Relaxed structures: ZnCr2O4

One point defect at a time was put into ZnCr2O4: Cr vacancy; Zn vacancy; Li interstitial. The perfect cell has 28 atoms. Its lattice was held, and the atoms relaxed.

ZnCr2O4 (I41/amd), spin-polarized, relaxed in PBE:
{"group": "I4_1/amd", "origin": 2, "cell": {"a": 5.96, "c": 8.291}, "sites": [["Cr", "8d", 0, 0, 0.5], ["O", "16h", 0, 0.0258, 0.2587], ["Zn", "4a", 0, 0.25, 0.875]]}

A neutral Cr vacancy in ZnCr2O4 (I41/amd), 28-atom cell, spin-polarized, relaxed in PBE:
27
Lattice="0 -4.2145 -4.2145 0 -4.2145 4.2145 -8.2908 0 0" pbc="T T T"
Zn -4.194 -4.239 -4.184
Cr -1.039 -5.263 -3.158
O -5.318 -3.18 -2.968
Zn -6.174 -6.289 -2.133
O -1.095 -5.384 -1.171
O -7.179 -3.091 -1.153
O -5.05 -5.073 -1.074
Cr -5.184 -3.222 -1.116
Cr -3.108 -5.274 -1.033
O -3.19 -3.258 -0.986
O -5.363 -1.234 -0.98
O -0.944 -0.939 -0.925
Zn -0.006 -4.222 0.037
O -0.983 -7.49 0.936
O -2.985 -5.036 0.855
O -5.005 -3.085 0.871
O -7.358 -0.942 0.901
Cr -7.261 -7.352 1.046
Cr -3.188 -3.222 1.045
O -1.134 -3.03 1.166
O -3.011 -1.204 1.163
O -7.384 -5.465 1.284
Zn -2.072 -6.283 2.098
Cr -7.18 -5.275 3.098
O -3.062 -3.077 3.051
O -7.307 -3.269 3.243
Cr -1.039 -3.163 3.157

A neutral Zn vacancy in ZnCr2O4 (I41/amd), 28-atom cell, spin-polarized, relaxed in PBE:
{"group": "P-4m2", "cell": {"a": 5.96, "c": 8.291}, "sites": [["Cr", "4j", 0, 0.2493, 0.6274], ["Cr", "4k", 0.2428, 0.5, 0.8759], ["O", "4j", 0, 0.2233, 0.3834], ["O", "4j", 0, 0.2903, 0.8608], ["O", "4k", 0.2248, 0.5, 0.6336], ["O", "4k", 0.2767, 0.5, 0.1141], ["Zn", "1c", 0.5, 0.5, 0.5], ["Zn", "2g", 0, 0.5, 0.2447]]}

A neutral Li interstitial in ZnCr2O4 (I41/amd), 28-atom cell, spin-polarized, relaxed in PBE:
29
Lattice="0 -4.2145 -4.2145 0 -4.2145 4.2145 -8.2908 0 0" pbc="T T T"
Zn -3.986 -4.329 -3.955
Zn -6.377 -6.062 -2.222
Zn -2.073 -2.151 -2.076
O -1.089 -5.393 -1.164
O -7.183 -3.028 -1.207
Cr -3.093 -5.327 -0.988
O -5.122 -5.186 -0.965
Cr -5.182 -3.144 -1.037
O -3.18 -3.315 -0.921
Zn 0 -4.183 -0.044
O -7.382 -0.843 0.823
O -0.983 -7.486 0.929
Cr -7.271 -7.31 0.995
Cr -5.182 -5.285 1.036
O -3.185 -5.212 0.979
O -5.138 -3.24 1.005
Cr -1.036 -1.064 1.043
O -5.242 -7.286 1.135
O -7.179 -5.343 1.109
Cr -3.094 -3.24 1.082
O -1.095 -3.07 1.157
O -2.981 -1.284 1.264
Li -5.182 -3.409 2.912
O -5.225 -5.317 3.082
Cr -7.269 -5.24 3.082
Cr -1.036 -3.172 3.149
O -3.098 -3.135 3.117
O -7.265 -3.204 3.187
O -0.978 -5.165 3.252
